Relaxed structures: YLuSi2O7

Biaxial strain was applied to YLuSi2O7 in the (001) plane. Positive strain is tensile. Indices refer to the conventional cell of the ordered crystal (C2). The atoms and the rest of the lattice relaxed, so that the only stress is the imposed one.

YLuSi2O7 (C2), -0.75% biaxial strain in the (001) plane, relaxed in PBE (VASP):
{"group": "C2", "cell": {"a": 6.792, "b": 8.888, "c": 4.802, "beta": 101.86}, "sites": [["Lu", "2a", 0, 0.3108, 0], ["O", "2b", 0, 0.9836, 0.5], ["O", "4c", 0.1165, 0.5013, 0.2845], ["O", "4c", 0.2275, 0.1534, 0.2236], ["O", "4c", 0.2444, 0.8504, 0.2178], ["Si", "4c", 0.2204, 0.9995, 0.4123], ["Y", "2a", 0, 0.6966, 0]]}

YLuSi2O7 (C2), -1.5% biaxial strain in the (001) plane, relaxed in PBE (VASP):
{"group": "C2", "cell": {"a": 6.741, "b": 8.82, "c": 4.837, "beta": 101.66}, "sites": [["Lu", "2a", 0, 0.3103, 0], ["O", "2b", 0, 0.9833, 0.5], ["O", "4c", 0.1159, 0.5015, 0.2845], ["O", "4c", 0.2284, 0.154, 0.225], ["O", "4c", 0.2456, 0.8496, 0.2198], ["Si", "4c", 0.222, 0.9995, 0.4138], ["Y", "2a", 0, 0.6973, 0]]}

YLuSi2O7 (C2), -2.25% biaxial strain in the (001) plane, other dimensions held, relaxed in PBE (VASP):
{"group": "C2", "cell": {"a": 6.69, "b": 8.753, "c": 4.762, "beta": 101.8}, "sites": [["Lu", "2a", 0, 0.3094, 0], ["O", "2b", 0, 0.9812, 0.5], ["O", "4c", 0.1143, 0.5022, 0.2809], ["O", "4c", 0.2295, 0.1549, 0.2262], ["O", "4c", 0.2481, 0.8483, 0.2226], ["Si", "4c", 0.2231, 0.9995, 0.4149], ["Y", "2a", 0, 0.6995, 0]]}
